Cd4GeSTe4 (I4mm)

This crystal was built from Pb4SnSTe4 (I4mm; itself made from PbTe by substitution) by replacing Sn by Ge, then replacing Pb by Cd.

The DFT code relaxed the cell in PBEsol, with the DFT code's soft PAW datasets, plane waves to 420 eV, Gaussian smearing of 0.1 eV. That geometry also served for the hybrid HSE06. A copy was also relaxed with the machine-learned potential SevenNet-0 and r2SCAN.

Computing times, on virtual CPUs of a shared Intel Xeon server
Method | k-points | One run
PBEsol | 7×7×7 | 80 s on 4 CPUs
r2SCAN | 7×7×7 | 3 min on 1 CPU
HSE06 | 7×7×7 | 3 min on 16 CPUs
HSE12 | 4×4×4 | 1.9 min on 4 CPUs
SevenNet-0 | n/a | under 1 s on 1 CPU
One run is the wall time to compute the 10-atom cell from scratch, at fixed geometry with those k-points, plus any analysis of its bands, orbitals and charges, which differs between methods.

A machine-learned potential finds that this structure, once disturbed, distorts and gains at least 45 meV per atom. The formation energy's elemental references include the S8 molecule. HSE06 tends to make a metal's bands too wide and its moments too large, so a GGA is often nearer to measurement. The density of states is a broadened average over interpolated bands, and can be 20% or more from the value at the Fermi level itself.

The crystal is tetragonal (I4mm). Its primitive cell in fractional coordinates:
a, b, c = 4.079, 4.079, 16.324 Å; α, β, γ = 97.18°, 82.82°, 90°
S 0.6129 0.3871 0.7742
Ge 0.6856 0.3144 0.6289
Te 0.0167 0.9833 0.9665
Te 0.4092 0.5908 0.1817
Te 0.8013 0.1987 0.3974
Te 0.1964 0.8036 0.6073
Cd 0.8901 0.1099 0.2198
Cd 0.287 0.713 0.426
Cd 0.1035 0.8965 0.7929
Cd 0.4973 0.5027 0.0055

Property | PBEsol | HSE06 | SevenNet-0 | r2SCAN
Formation energy (eV/atom) | −0.261 | n/a | −0.337 | −0.376
Volume per atom (Å³) | 26.73 | n/a | 29.02 | 27.93
Density of states at E_F (states/eV per atom) | 0.29 | 0.17 | n/a | 0.21

It has no band gap in PBEsol, and the states at the Fermi level are mainly Te p. It has none in HSE06 either.

At 0 K, SevenNet-0 finds it unstable, with imaginary vibration at the zone centre (down to 73i cm⁻¹).